Relaxed structures: SrTiO3

Biaxial strain was applied to SrTiO3 in the (111) plane. Positive strain is tensile. The atoms and the rest of the lattice relaxed, so that the only stress is the imposed one.

SrTiO3 (Pm-3m), -0.75% biaxial strain in the (111) plane, relaxed in PBEsol (VASP):
{"group": "R-3m", "cell": {"a": 5.468, "c": 6.781}, "sites": [["O", "9e", 0, 0.5, 0], ["Sr", "3a", 0, 0, 0], ["Ti", "3b", 0, 0, 0.5]]}

SrTiO3 (Pm-3m), +0.75% biaxial strain in the (111) plane, relaxed in PBEsol (VASP):
{"group": "R-3m", "cell": {"a": 5.551, "c": 6.716}, "sites": [["O", "9e", 0, 0.5, 0], ["Sr", "3a", 0, 0, 0], ["Ti", "3b", 0, 0, 0.5]]}

SrTiO3 (Pm-3m), +1.5% biaxial strain in the (111) plane, relaxed in PBEsol (VASP):
{"group": "R-3m", "cell": {"a": 5.592, "c": 6.685}, "sites": [["O", "9e", 0, 0.5, 0], ["Sr", "3a", 0, 0, 0], ["Ti", "3b", 0, 0, 0.5]]}

SrTiO3 (Pm-3m), +1.5% biaxial strain in the (111) plane, other dimensions held, relaxed in PBEsol (VASP):
{"group": "R-3m", "cell": {"a": 5.592, "c": 6.748}, "sites": [["O", "9e", 0, 0.5, 0], ["Sr", "3a", 0, 0, 0], ["Ti", "3b", 0, 0, 0.5]]}
